Crystal record: CdHg4STe4 (Imm2)

CdHg4STe4 was modelled from CdZn4STe4 (Imm2; itself made from CdZn4SSe4 by substitution) by replacing Zn by Hg.

The geometry is from PBE (GPAW, 550 eV cutoff) under symmetry constraints. Single-point runs followed with mBJ (VASP). Values from the machine-learned potential MACE-MPA-0+D3(BJ) follow a separate relaxation.

Computing times, on virtual CPUs of a shared server
Method | k-points | One run
PBE (GPAW) | 6×6×6 | 15 min on 8 CPUs
mBJ (VASP) | 6×6×6 | not given
MACE-MPA-0+D3(BJ) | n/a | under 1 s on 1 CPU
One run is the wall time to compute the 10-atom cell from scratch, at fixed geometry with those k-points, plus any analysis of its bands, orbitals and charges, which differs between methods.

Spin-orbit coupling is left out of the properties listed below, though the crystal holds Hg and Te. The formation energy's elemental references include the S8 molecule.

Orthorhombic, Imm2 (No. 44), with a = 4.598 Å, b = 23.022 Å, c = 6.486 Å
S 2b (0, 1/2, 0.256)
Hg 4d (0, 0.4095, 0.006), 4d (0, 0.2015, 0.014)
Cd 2a (0, 0, 0.958)
Te 4d (0, 0.0950, 0.245), 4d (0, 0.3047, 0.252)

Cd has 2 S at 2.65 and 2 Te at 2.87 Å.

At 0 K, MACE-MPA-0+D3(BJ) finds no imaginary vibration in a supercell of 40 atoms.

Property | PBE | mBJ | MACE-MPA-0+D3(BJ)
Band gap (eV) | 0.00 | 0.18 | n/a
Formation energy (eV/atom) | −0.253 | n/a | −0.177
Volume per atom (Å³) | 34.33 | n/a | 33.12
Bulk modulus (GPa) | n/a | n/a | 40

It has no band gap in PBE.